Relaxed structures: W3ReSe4Te4

The amount of As in W3ReSe4Te4 was varied, by putting it in place of one Se atom (next to 3 W) in cells of 24 and 12 atoms. In each cell the atoms and the lattice relaxed.

W3ReSe4Te4 (Imm2), relaxed in r2SCAN+D3(BJ):
{"group": "Imm2", "cell": {"a": 3.378, "b": 27.554, "c": 5.964}, "sites": [["Re", "2b", 0, 0.5, 0.6161], ["Se", "4d", 0, 0.3082, 0.6705], ["Se", "4d", 0, 0.4361, 0.3248], ["Te", "4d", 0, 0.0609, 0.3321], ["Te", "4d", 0, 0.1822, 0.6725], ["W", "2a", 0, 0, 0.7047], ["W", "4d", 0, 0.2499, 0.3397]]}

W3ReSe4Te4 (Imm2), relaxed in HSE06+D3(BJ):
{"group": "Imm2", "cell": {"a": 3.304, "b": 26.259, "c": 5.825}, "sites": [["Re", "2b", 0, 0.5, 0.3801], ["Se", "4d", 0, 0.3118, 0.3311], ["Se", "4d", 0, 0.4329, 0.6727], ["Te", "4d", 0, 0.0647, 0.6678], ["Te", "4d", 0, 0.179, 0.3281], ["W", "2a", 0, 0, 0.2975], ["W", "4d", 0, 0.2497, 0.6615]]}

As substituting for Se (next to 3 W) in W3ReSe4Te4 (Imm2), 12.5% As, relaxed in rVV10:
24
Lattice="-6.9461 0.0003 0.0001 -3.4731 -0.0032 6.0352 1.7358 13.6119 3.0101" pbc="T T T"
Re -5.221 0.018 0.754
Re -1.724 0.016 0.759
Te -3.473 1.774 1.949
Te -6.944 1.783 1.962
W -3.491 6.781 2.054
W 0.015 6.781 2.055
Te -6.951 4.911 4.086
Te -3.47 4.91 4.085
Se -6.94 8.407 4.074
Se -3.48 8.407 4.073
W -6.952 0.013 4.16
W -3.466 0.013 4.153
Se -5.206 1.747 4.96
Se -8.685 1.757 4.964
Te -5.209 11.866 4.973
Te -1.737 11.876 4.96
W -5.21 6.793 5.094
W -1.738 6.794 5.11
As -8.684 5.125 7.09
Se -5.21 5.167 7.094
Te -8.684 8.689 7.107
Te -5.21 8.681 7.106
Se -6.95 11.883 7.971
Se -3.47 11.89 7.968

As substituting for Se (next to 3 W) in W3ReSe4Te4 (Imm2), 25% As, relaxed in rVV10:
12
Lattice="-3.481 0 0 0 0.0161 -6.0205 1.7405 -13.5744 -2.9738" pbc="T T T"
Re 0 -13.521 -8.245
Te -1.741 -11.755 -7.057
W -1.741 -6.821 -7.03
W -1.741 -13.529 -4.866
Te -1.741 -8.654 -4.935
Se -1.741 -5.243 -4.935
Se 0 -11.796 -4.051
Te 0 -1.711 -4.087
W 0 -6.821 -3.824
As 0 -8.519 -1.907
Te 0 -4.872 -1.903
Se -1.741 -1.69 -1.091

As substituting for Se (next to 3 W) in W3ReSe4Te4 (Imm2), 25% As, relaxed in r2SCAN+D3(BJ):
12
Lattice="-3.4227 0 0 0 0.0139 -5.9231 1.7114 -13.3923 -2.9301" pbc="T T T"
Re 0 -13.331 -8.104
Te -1.711 -11.594 -6.945
W -1.711 -6.741 -6.916
Te -1.711 -8.545 -4.865
Se -1.711 -5.192 -4.86
W -1.711 -13.338 -4.793
Se 0 -11.645 -3.982
Te 0 -1.669 -4.016
W 0 -6.744 -3.777
As 0 -8.397 -1.882
Te 0 -4.833 -1.883
Se -1.711 -1.641 -1.065

As substituting for Se (next to 3 W) in W3ReSe4Te4 (Imm2), 25% As, relaxed in HSE06+D3(BJ):
12
Lattice="-3.3308 0 0 0 -0.0027 -5.7578 1.6654 -12.732 -2.884" pbc="T T T"
Re 0 -12.694 -7.838
Te -1.665 -10.871 -6.805
W -1.665 -6.43 -6.688
W -1.665 -12.691 -4.757
Se -1.665 -4.808 -4.751
Te -1.665 -8.24 -4.739
Se 0 -11.013 -3.89
Te 0 -1.756 -3.905
W 0 -6.406 -3.759
As 0 -8.056 -1.862
Te 0 -4.541 -1.85
Se -1.665 -1.633 -1.012
